Relaxed structures: RbNiO6I

Hydrostatic pressure was applied to RbNiO6I. The atoms and the lattice relaxed at each pressure.

RbNiO6I (P312), relaxed in PBEsol+U (Quantum ESPRESSO):
{"group": "P312", "cell": {"a": 4.973, "c": 6.395}, "sites": [["I", "1f", "2/3", "1/3", 0.5], ["Ni", "1d", "1/3", "2/3", 0.5], ["O", "6l", 0.0046, 0.3782, 0.6664], ["Rb", "1a", 0, 0, 0]]}

RbNiO6I (P312), relaxed in revTPSS (VASP):
{"group": "P312", "cell": {"a": 4.996, "c": 6.507}, "sites": [["I", "1f", "2/3", "1/3", 0.5], ["Ni", "1d", "1/3", "2/3", 0.5], ["O", "6l", 0.0021, 0.377, 0.6643], ["Rb", "1a", 0, 0, 0]]}

RbNiO6I (P312), relaxed in LDA (SIESTA):
{"group": "P312", "cell": {"a": 4.993, "c": 6.229}, "sites": [["I", "1f", "2/3", "1/3", 0.5], ["Ni", "1d", "1/3", "2/3", 0.5], ["O", "6l", 0.0167, 0.3824, 0.6726], ["Rb", "1a", 0, 0, 0]]}

RbNiO6I (P312), at 1.5 GPa, relaxed in HSE06 (VASP):
{"group": "P312", "cell": {"a": 4.921, "c": 6.348}, "sites": [["I", "1f", "2/3", "1/3", 0.5], ["Ni", "1d", "1/3", "2/3", 0.5], ["O", "6l", 0.0014, 0.3777, 0.6643], ["Rb", "1a", 0, 0, 0]]}

RbNiO6I (P312), at 1.5 GPa, relaxed in PBEsol (VASP):
{"group": "P312", "cell": {"a": 4.956, "c": 6.268}, "sites": [["I", "1f", "2/3", "1/3", 0.5], ["Ni", "1d", "1/3", "2/3", 0.5], ["O", "6l", 0.0046, 0.3785, 0.6695], ["Rb", "1a", 0, 0, 0]]}

RbNiO6I (P312), at 1.5 GPa, relaxed in r2SCAN (VASP):
{"group": "P312", "cell": {"a": 4.942, "c": 6.322}, "sites": [["I", "1f", "2/3", "1/3", 0.5], ["Ni", "1d", "1/3", "2/3", 0.5], ["O", "6l", 0.0018, 0.3768, 0.6668], ["Rb", "1a", 0, 0, 0]]}

RbNiO6I (P312), at 1.5 GPa, relaxed in PBEsol+U (Quantum ESPRESSO):
{"group": "P312", "cell": {"a": 4.951, "c": 6.27}, "sites": [["I", "1f", "2/3", "1/3", 0.5], ["Ni", "1d", "1/3", "2/3", 0.5], ["O", "6l", 0.0049, 0.3779, 0.6697], ["Rb", "1a", 0, 0, 0]]}

RbNiO6I (P312), at 1.5 GPa, relaxed in revTPSS (VASP):
{"group": "P312", "cell": {"a": 4.972, "c": 6.376}, "sites": [["I", "1f", "2/3", "1/3", 0.5], ["Ni", "1d", "1/3", "2/3", 0.5], ["O", "6l", 0.0024, 0.3766, 0.6676], ["Rb", "1a", 0, 0, 0]]}

RbNiO6I (P312), at 1.5 GPa, relaxed in LDA (SIESTA):
{"group": "P312", "cell": {"a": 4.974, "c": 6.117}, "sites": [["I", "1f", "2/3", "1/3", 0.5], ["Ni", "1d", "1/3", "2/3", 0.5], ["O", "6l", 0.0168, 0.3822, 0.6757], ["Rb", "1a", 0, 0, 0]]}

RbNiO6I (P312), at 3 GPa, relaxed in HSE06 (VASP):
{"group": "P312", "cell": {"a": 4.903, "c": 6.246}, "sites": [["I", "1f", "2/3", "1/3", 0.5], ["Ni", "1d", "1/3", "2/3", 0.5], ["O", "6l", 0.0017, 0.3775, 0.6669], ["Rb", "1a", 0, 0, 0]]}

RbNiO6I (P312), at 3 GPa, relaxed in PBEsol (VASP):
{"group": "P312", "cell": {"a": 4.937, "c": 6.164}, "sites": [["I", "1f", "2/3", "1/3", 0.5], ["Ni", "1d", "1/3", "2/3", 0.5], ["O", "6l", 0.0049, 0.3784, 0.6723], ["Rb", "1a", 0, 0, 0]]}

RbNiO6I (P312), at 3 GPa, relaxed in r2SCAN (VASP):
{"group": "P312", "cell": {"a": 4.924, "c": 6.223}, "sites": [["I", "1f", "2/3", "1/3", 0.5], ["Ni", "1d", "1/3", "2/3", 0.5], ["O", "6l", 0.0021, 0.3767, 0.6694], ["Rb", "1a", 0, 0, 0]]}

RbNiO6I (P312), at 3 GPa, relaxed in PBEsol+U (Quantum ESPRESSO):
{"group": "P312", "cell": {"a": 4.933, "c": 6.166}, "sites": [["I", "1f", "2/3", "1/3", 0.5], ["Ni", "1d", "1/3", "2/3", 0.5], ["O", "6l", 0.0053, 0.3778, 0.6725], ["Rb", "1a", 0, 0, 0]]}

RbNiO6I (P312), at 3 GPa, relaxed in revTPSS (VASP):
{"group": "P312", "cell": {"a": 4.951, "c": 6.27}, "sites": [["I", "1f", "2/3", "1/3", 0.5], ["Ni", "1d", "1/3", "2/3", 0.5], ["O", "6l", 0.0028, 0.3763, 0.6704], ["Rb", "1a", 0, 0, 0]]}

RbNiO6I (P312), at 3 GPa, relaxed in LDA (SIESTA):
{"group": "P312", "cell": {"a": 4.957, "c": 6.029}, "sites": [["I", "1f", "2/3", "1/3", 0.5], ["Ni", "1d", "1/3", "2/3", 0.5], ["O", "6l", 0.0169, 0.3823, 0.6783], ["Rb", "1a", 0, 0, 0]]}

RbNiO6I (P312), at 4.5 GPa, relaxed in HSE06 (VASP):
{"group": "P312", "cell": {"a": 4.888, "c": 6.157}, "sites": [["I", "1f", "2/3", "1/3", 0.5], ["Ni", "1d", "1/3", "2/3", 0.5], ["O", "6l", 0.002, 0.3774, 0.6693], ["Rb", "1a", 0, 0, 0]]}

RbNiO6I (P312), at 4.5 GPa, relaxed in PBEsol (VASP):
{"group": "P312", "cell": {"a": 4.921, "c": 6.074}, "sites": [["I", "1f", "2/3", "1/3", 0.5], ["Ni", "1d", "1/3", "2/3", 0.5], ["O", "6l", 0.0052, 0.3784, 0.6748], ["Rb", "1a", 0, 0, 0]]}

RbNiO6I (P312), at 4.5 GPa, relaxed in r2SCAN (VASP):
{"group": "P312", "cell": {"a": 4.909, "c": 6.136}, "sites": [["I", "1f", "2/3", "1/3", 0.5], ["Ni", "1d", "1/3", "2/3", 0.5], ["O", "6l", 0.0024, 0.3767, 0.6718], ["Rb", "1a", 0, 0, 0]]}

RbNiO6I (P312), at 4.5 GPa, relaxed in PBEsol+U (Quantum ESPRESSO):
{"group": "P312", "cell": {"a": 4.916, "c": 6.077}, "sites": [["I", "1f", "2/3", "1/3", 0.5], ["Ni", "1d", "1/3", "2/3", 0.5], ["O", "6l", 0.0056, 0.3777, 0.675], ["Rb", "1a", 0, 0, 0]]}

RbNiO6I (P312), at 4.5 GPa, relaxed in revTPSS (VASP):
{"group": "P312", "cell": {"a": 4.933, "c": 6.178}, "sites": [["I", "1f", "2/3", "1/3", 0.5], ["Ni", "1d", "1/3", "2/3", 0.5], ["O", "6l", 0.0031, 0.3762, 0.6729], ["Rb", "1a", 0, 0, 0]]}

RbNiO6I (P312), at 4.5 GPa, relaxed in LDA (SIESTA):
{"group": "P312", "cell": {"a": 4.943, "c": 5.939}, "sites": [["I", "1f", "2/3", "1/3", 0.5], ["Ni", "1d", "1/3", "2/3", 0.5], ["O", "6l", 0.0169, 0.3824, 0.681], ["Rb", "1a", 0, 0, 0]]}

RbNiO6I (P312), at 6 GPa, relaxed in HSE06 (VASP) (doubtful: two programs disagree under PBEsol):
{"group": "P312", "cell": {"a": 4.873, "c": 6.082}, "sites": [["I", "1f", "2/3", "1/3", 0.5], ["Ni", "1d", "1/3", "2/3", 0.5], ["O", "6l", 0.0023, 0.3772, 0.6713], ["Rb", "1a", 0, 0, 0]]}

RbNiO6I (P312), at 6 GPa, relaxed in PBEsol (VASP) (doubtful: two programs disagree under PBEsol):
{"group": "P312", "cell": {"a": 4.906, "c": 5.995}, "sites": [["I", "1f", "2/3", "1/3", 0.5], ["Ni", "1d", "1/3", "2/3", 0.5], ["O", "6l", 0.0054, 0.3784, 0.6771], ["Rb", "1a", 0, 0, 0]]}

RbNiO6I (P312), at 6 GPa, relaxed in r2SCAN (VASP) (doubtful: two programs disagree under PBEsol):
{"group": "P312", "cell": {"a": 4.894, "c": 6.058}, "sites": [["I", "1f", "2/3", "1/3", 0.5], ["Ni", "1d", "1/3", "2/3", 0.5], ["O", "6l", 0.0027, 0.3767, 0.6739], ["Rb", "1a", 0, 0, 0]]}

RbNiO6I (P312), at 6 GPa, relaxed in PBEsol+U (Quantum ESPRESSO):
{"group": "P312", "cell": {"a": 4.902, "c": 5.999}, "sites": [["I", "1f", "2/3", "1/3", 0.5], ["Ni", "1d", "1/3", "2/3", 0.5], ["O", "6l", 0.0058, 0.3778, 0.6773], ["Rb", "1a", 0, 0, 0]]}

RbNiO6I (P312), at 6 GPa, relaxed in revTPSS (VASP):
{"group": "P312", "cell": {"a": 4.916, "c": 6.098}, "sites": [["I", "1f", "2/3", "1/3", 0.5], ["Ni", "1d", "1/3", "2/3", 0.5], ["O", "6l", 0.0033, 0.3761, 0.6751], ["Rb", "1a", 0, 0, 0]]}

RbNiO6I (P312), at 6 GPa, relaxed in LDA (SIESTA):
{"group": "P312", "cell": {"a": 4.93, "c": 5.869}, "sites": [["I", "1f", "2/3", "1/3", 0.5], ["Ni", "1d", "1/3", "2/3", 0.5], ["O", "6l", 0.017, 0.3827, 0.6832], ["Rb", "1a", 0, 0, 0]]}
